Relaxed structures: La8Rh3Co

One point defect at a time was put into La8Rh3Co: Co-on-Rh antisite; La vacancy (next to 3 Rh). The perfect cell has 24 atoms. Its lattice was held, and the atoms relaxed.

La8Rh3Co (R-3m), relaxed in r2SCAN:
{"group": "R-3m", "cell": {"a": 8.44, "c": 18.435}, "sites": [["Co", "3a", 0, 0, 0], ["La", "6c", 0, 0, 0.2529], ["La", "18h", 0.0099, 0.5049, 0.7467], ["Rh", "9e", 0, 0.5, 0]]}

La8Rh3Co (R-3m), relaxed in PBEsol:
{"group": "R-3m", "cell": {"a": 8.4, "c": 17.102}, "sites": [["Co", "3a", 0, 0, 0], ["La", "6c", 0, 0, 0.249], ["La", "18h", 0.0093, 0.5047, 0.7506], ["Rh", "9e", 0, 0.5, 0]]}

La8Rh3Co (R-3m), relaxed in r2SCAN+rVV10 (doubtful: it relaxed to a cell whose proportions differ from the given one's by over 8%):
{"group": "R-3m", "cell": {"a": 8.498, "c": 17.106}, "sites": [["Co", "3a", 0, 0, 0], ["La", "6c", 0, 0, 0.249], ["La", "18h", 0.0095, 0.5047, 0.7507], ["Rh", "9e", 0, 0.5, 0]]}

A neutral Co-on-Rh antisite in La8Rh3Co (R-3m), 24-atom cell, relaxed in r2SCAN:
{"group": "C2/m", "cell": {"a": 14.619, "b": 8.44, "c": 13.221, "beta": 111.63}, "sites": [["Co", "2a", 0, 0, 0], ["Co", "2c", 0, 0, 0.5], ["Co", "2d", 0, 0.5, 0.5], ["La", "4i", 0.1207, 0.5, 0.3828], ["La", "4i", 0.1209, 0, 0.8813], ["La", "4i", 0.1219, 0, 0.3831], ["La", "4i", 0.1266, 0.5, 0.879], ["La", "8j", 0.1189, 0.2494, 0.6184], ["La", "8j", 0.1212, 0.244, 0.1213], ["Rh", "2b", 0, 0.5, 0], ["Rh", "4e", 0.25, 0.25, 0], ["Rh", "4f", 0.25, 0.25, 0.5]]}

A neutral Co-on-Rh antisite in La8Rh3Co (R-3m), 24-atom cell, relaxed in PBEsol:
{"group": "C2/m", "cell": {"a": 14.549, "b": 8.4, "c": 12.39, "beta": 113.04}, "sites": [["Co", "2a", 0, 0, 0], ["Co", "2c", 0, 0, 0.5], ["Co", "2d", 0, 0.5, 0.5], ["La", "4i", 0.1201, 0, 0.3775], ["La", "4i", 0.1202, 0, 0.875], ["La", "4i", 0.1202, 0.5, 0.3761], ["La", "4i", 0.1245, 0.5, 0.873], ["La", "8j", 0.1202, 0.2499, 0.6234], ["La", "8j", 0.1232, 0.2431, 0.127], ["Rh", "2b", 0, 0.5, 0], ["Rh", "4e", 0.25, 0.25, 0], ["Rh", "4f", 0.25, 0.25, 0.5]]}

A neutral Co-on-Rh antisite in La8Rh3Co (R-3m), 24-atom cell, relaxed in r2SCAN+rVV10 (doubtful: it relaxed to a cell whose proportions differ from the given one's by over 8%):
{"group": "C2/m", "cell": {"a": 14.72, "b": 8.498, "c": 12.415, "beta": 113.28}, "sites": [["Co", "2a", 0, 0, 0], ["Co", "2c", 0, 0, 0.5], ["Co", "2d", 0, 0.5, 0.5], ["La", "4i", 0.118, 0, 0.3784], ["La", "4i", 0.1216, 0.5, 0.3753], ["La", "4i", 0.1218, 0, 0.8736], ["La", "4i", 0.1235, 0.5, 0.8733], ["La", "8j", 0.1207, 0.2527, 0.6238], ["La", "8j", 0.1227, 0.2409, 0.1269], ["Rh", "2b", 0, 0.5, 0], ["Rh", "4e", 0.25, 0.25, 0], ["Rh", "4f", 0.25, 0.25, 0.5]]}

A neutral La vacancy (next to 3 Rh) in La8Rh3Co (R-3m), 24-atom cell, relaxed in r2SCAN:
{"group": "R3m", "cell": {"a": 8.44, "c": 36.87}, "sites": [["Co", "3a", 0, 0, 0.5014], ["Co", "3a", 0, 0, 0.9963], ["La", "3a", 0, 0, 0.1331], ["La", "3a", 0, 0, 0.3696], ["La", "3a", 0, 0, 0.6247], ["La", "9b", 0.0199, 0.51, 0.6211], ["La", "9b", 0.1689, 0.3379, 0.4651], ["La", "9b", 0.1702, 0.3405, 0.2077], ["La", "9b", 0.1703, 0.3407, 0.7024], ["Rh", "9b", 0.0023, 0.5011, 0.9943], ["Rh", "9b", 0.0251, 0.5126, 0.5092]]}

A neutral La vacancy (next to 3 Rh) in La8Rh3Co (R-3m), 24-atom cell, relaxed in PBEsol:
{"group": "R3m", "cell": {"a": 8.4, "c": 34.204}, "sites": [["Co", "3a", 0, 0, 0.5013], ["Co", "3a", 0, 0, 0.9985], ["La", "3a", 0, 0, 0.1315], ["La", "3a", 0, 0, 0.3704], ["La", "3a", 0, 0, 0.6222], ["La", "9b", 0.0272, 0.5136, 0.6187], ["La", "9b", 0.1687, 0.3373, 0.7045], ["La", "9b", 0.1689, 0.3379, 0.4635], ["La", "9b", 0.1706, 0.3412, 0.2101], ["Rh", "9b", 0.0017, 0.5008, 0.9936], ["Rh", "9b", 0.0219, 0.5109, 0.5099]]}

A neutral La vacancy (next to 3 Rh) in La8Rh3Co (R-3m), 24-atom cell, relaxed in r2SCAN+rVV10 (doubtful: it relaxed to a cell whose proportions differ from the given one's by over 8%):
{"group": "R3m", "cell": {"a": 8.498, "c": 34.213}, "sites": [["Co", "3a", 0, 0, 0.5022], ["Co", "3a", 0, 0, 0.9988], ["La", "3a", 0, 0, 0.1307], ["La", "3a", 0, 0, 0.3696], ["La", "3a", 0, 0, 0.622], ["La", "9b", 0.0303, 0.5151, 0.6184], ["La", "9b", 0.1682, 0.3364, 0.7046], ["La", "9b", 0.1692, 0.3383, 0.4643], ["La", "9b", 0.1694, 0.3388, 0.2101], ["Rh", "9b", 0.0009, 0.5004, 0.9926], ["Rh", "9b", 0.0211, 0.5106, 0.5105]]}
